Relaxed structures: Mg2Cd2Se3Te

Biaxial strain was applied to Mg2Cd2Se3Te in the (001) plane. Positive strain is tensile. Indices refer to the conventional cell of the ordered crystal (Cm). The atoms and the rest of the lattice relaxed, so that the only stress is the imposed one.

Mg2Cd2Se3Te (Cm), -1.2% biaxial strain in the (001) plane, relaxed in PBE (Quantum ESPRESSO):
{"group": "Cm", "cell": {"a": 14.415, "b": 4.355, "c": 7.671, "beta": 99.46}, "sites": [["Cd", "2a", 0.0035, 0, 0.005], ["Cd", "2a", 0.254, 0, 0.763], ["Mg", "2a", 0.2538, 0.5, 0.2352], ["Mg", "2a", 0.4863, 0, 0.4955], ["Se", "2a", 0.1925, 0, 0.0726], ["Se", "2a", 0.4349, 0.5, 0.3144], ["Se", "2a", 0.4424, 0, 0.8131], ["Te", "2a", 0.1824, 0.5, 0.5513]]}

Mg2Cd2Se3Te (Cm), +1.2% biaxial strain in the (001) plane, relaxed in PBE (Quantum ESPRESSO):
{"group": "Cm", "cell": {"a": 14.766, "b": 4.461, "c": 7.496, "beta": 101.31}, "sites": [["Cd", "2a", 0.0049, 0, 0.005], ["Cd", "2a", 0.2549, 0, 0.7614], ["Mg", "2a", 0.2542, 0.5, 0.2339], ["Mg", "2a", 0.487, 0, 0.4946], ["Se", "2a", 0.1922, 0, 0.074], ["Se", "2a", 0.434, 0.5, 0.3152], ["Se", "2a", 0.4414, 0, 0.8149], ["Te", "2a", 0.1814, 0.5, 0.5512]]}

Mg2Cd2Se3Te (Cm), +2.4% biaxial strain in the (001) plane, relaxed in PBE (Quantum ESPRESSO):
{"group": "Cm", "cell": {"a": 14.942, "b": 4.513, "c": 7.411, "beta": 102.35}, "sites": [["Cd", "2a", 0.2448, 0.5, 0.2394], ["Cd", "2a", 0.4945, 0.5, 0.9949], ["Mg", "2a", 0.0128, 0.5, 0.5058], ["Mg", "2a", 0.2456, 0, 0.7667], ["Se", "2a", 0.059, 0.5, 0.1843], ["Se", "2a", 0.0663, 0, 0.6845], ["Se", "2a", 0.3078, 0.5, 0.9253], ["Te", "2a", 0.3191, 0, 0.449]]}

Mg2Cd2Se3Te (Cm), +2.4% biaxial strain in the (001) plane, other dimensions held, relaxed in PBE (Quantum ESPRESSO):
{"group": "Cm", "cell": {"a": 14.94, "b": 4.513, "c": 7.589, "beta": 100.59}, "sites": [["Cd", "2a", 0.0046, 0, 0.0035], ["Cd", "2a", 0.2547, 0, 0.7612], ["Mg", "2a", 0.2542, 0.5, 0.2341], ["Mg", "2a", 0.4875, 0, 0.4944], ["Se", "2a", 0.1919, 0, 0.074], ["Se", "2a", 0.4339, 0.5, 0.3149], ["Se", "2a", 0.4411, 0, 0.8146], ["Te", "2a", 0.1821, 0.5, 0.5533]]}
